Trigonal Ge3PbC6 from first principles

This crystal was modelled from Ge3SiC6 (R3m; itself made from C by substitution) by replacing Si by Pb.

Structure relaxed by r2SCAN+rVV10 in the program VASP. Relaxed separately: vdW-DF2 (VASP).

Computing times, on virtual CPUs of a shared Intel Xeon server
Method | k-points | One run
r2SCAN+rVV10 (VASP) | 11×11×11 | 3.3 min on 8 CPUs
vdW-DF2 (VASP) | 11×11×11 | 2.4 min on 6 CPUs
revTPSS (VASP) | 11×11×11 | 12 min on 1 CPU
HSE06 (VASP) | 10×10×10 | 5.3 h on 16 CPUs
One run is the wall time to compute the 10-atom cell from scratch, at fixed geometry with those k-points, plus any analysis of its bands, orbitals and charges, which differs between methods. HSE06 (VASP) takes its exact exchange from every second k-point along each axis.

The formation energy's elemental references include diamond-cubic C. vdW-DF2 is the second nonlocal van der Waals functional, made for molecules. The density of states is a broadened average over interpolated bands, and can be 20% or more from the value at the Fermi level itself.

The crystal is trigonal (R3m). Its primitive cell in extended XYZ format, in Å:
10
Lattice="-2.9379 0 0 1.469 -2.5443 0 1.469 0.8481 16.0317" pbc="T T T"
C 1.469 -0.848 11.447
C 0 0 10.993
C 0 -1.696 8.21
C 0 -1.696 6.721
C -1.469 -0.848 6.144
C -1.469 -0.848 4.673
Pb 1.469 -0.848 13.888
Ge 0 0 1.279
Ge 0 0 9.025
Ge 0 0 3.772

In r2SCAN+rVV10 it is unstable against its elements.

Property | r2SCAN+rVV10 | vdW-DF2
Formation energy (eV/atom) | 0.856 | 0.884
Volume per atom (Å³) | 11.98 | 13.52
Density of states at E_F (states/eV per atom) | 0.11 | 0.12

It has no band gap in r2SCAN+rVV10, and the states at the Fermi level are mainly Ge p, C p and Pb p. It has none in HSE06 either.